Relaxed structures: Ge3SiO8

In Ge3SiO8, one O atom in 16 (site 3 of 3) was replaced by N or As. All runs used one cell of 24 atoms, in which the atoms and the lattice relaxed.

N substituting for O (site 3 of 3) in Ge3SiO8 (Cmmm), 1 in 16, spin-polarized, relaxed in r2SCAN (VASP):
{"group": "Imm2", "cell": {"a": 6.189, "b": 11.34, "c": 6.173}, "sites": [["Ge", "4d", 0, 0.1228, 0.4997], ["Ge", "4d", 0, 0.2499, 0.0012], ["Ge", "4d", 0, 0.3762, 0.5014], ["N", "2b", 0, 0.5, 0.2946], ["O", "2a", 0, 0, 0.2974], ["O", "2a", 0, 0, 0.7028], ["O", "2b", 0, 0.5, 0.7069], ["O", "4d", 0, 0.2485, 0.3063], ["O", "4d", 0, 0.2498, 0.6943], ["O", "8e", 0.1891, 0.1187, 0.0002], ["O", "8e", 0.1904, 0.3801, 0.9991], ["Si", "2a", 0, 0, 0.0017], ["Si", "2b", 0, 0.5, 0.9937]]}

N substituting for O (site 3 of 3) in Ge3SiO8 (Cmmm), 1 in 16, spin-polarized, relaxed in PBE (VASP):
{"group": "Imm2", "cell": {"a": 6.289, "b": 11.453, "c": 6.254}, "sites": [["Ge", "4d", 0, 0.1228, 0.4996], ["Ge", "4d", 0, 0.2498, 0.001], ["Ge", "4d", 0, 0.3766, 0.5007], ["N", "2b", 0, 0.5, 0.295], ["O", "2a", 0, 0, 0.298], ["O", "2a", 0, 0, 0.7017], ["O", "2b", 0, 0.5, 0.707], ["O", "4d", 0, 0.2483, 0.307], ["O", "4d", 0, 0.25, 0.6931], ["O", "8e", 0.1877, 0.1183, 0], ["O", "8e", 0.189, 0.3804, 0.9997], ["Si", "2a", 0, 0, 0.0014], ["Si", "2b", 0, 0.5, 0.9951]]}

As substituting for O (site 3 of 3) in Ge3SiO8 (Cmmm), 1 in 16, spin-polarized, relaxed in r2SCAN (VASP):
24
Lattice="-0.0876 0.0002 -6.9247 7.2808 0.0016 0.0888 -3.5979 -5.4841 3.418" pbc="T T T"
O 0.251 -2.736 -4.848
O -0.12 -0.108 -4.783
Si 3.389 -2.737 -3.778
O 4.509 -4.04 -3.588
O 4.509 -1.43 -3.588
Ge 0.339 -4.118 -3.502
Ge 0.34 -1.354 -3.502
O 2.18 -4.094 -3.344
O 2.18 -1.379 -3.344
Ge 3.543 -5.481 -3.134
O -0.07 -2.736 -2.448
O -0.158 -5.404 -2.314
O 7.124 -0.067 -2.225
As 4.476 -2.737 -1.165
O 1.329 -4.073 0.033
O 1.33 -1.401 0.033
O -0.981 -3.97 0.092
O -0.98 -1.504 0.091
Ge 3.163 -4.16 0.154
Ge 3.166 -1.312 0.153
Ge -0.053 -5.477 0.283
Si 0.16 -2.737 0.379
O 3.17 -2.736 1.522
O -0.033 -5.366 2.142

As substituting for O (site 3 of 3) in Ge3SiO8 (Cmmm), 1 in 16, spin-polarized, relaxed in PBE (VASP):
24
Lattice="-0.0064 0.0007 -7.3193 7.5126 0.0011 0.0056 -3.7541 -5.5107 3.6574" pbc="T T T"
O 0.349 -2.749 -5.187
O 7.394 -0.093 -5.064
Si 3.469 -2.749 -4.055
Ge 0.399 -4.146 -3.792
Ge 0.4 -1.355 -3.792
O 4.607 -4.03 -3.731
O 4.608 -1.468 -3.731
O 2.264 -4.105 -3.62
O 2.264 -1.394 -3.62
Ge 3.674 -5.489 -3.251
Ge 3.674 -0.009 -3.251
O -0.095 -2.75 -2.775
O -0.069 -5.404 -2.548
O 7.443 -0.094 -2.544
As 4.633 -2.749 -1.164
O 1.398 -4.098 0.101
O -0.932 -3.979 0.058
O -0.931 -1.522 0.056
O 1.399 -1.401 0.102
Ge 3.256 -4.165 0.174
Ge 3.256 -1.335 0.178
Si 0.237 -2.75 0.426
O 3.308 -2.75 1.605
O -0.112 -5.406 2.25
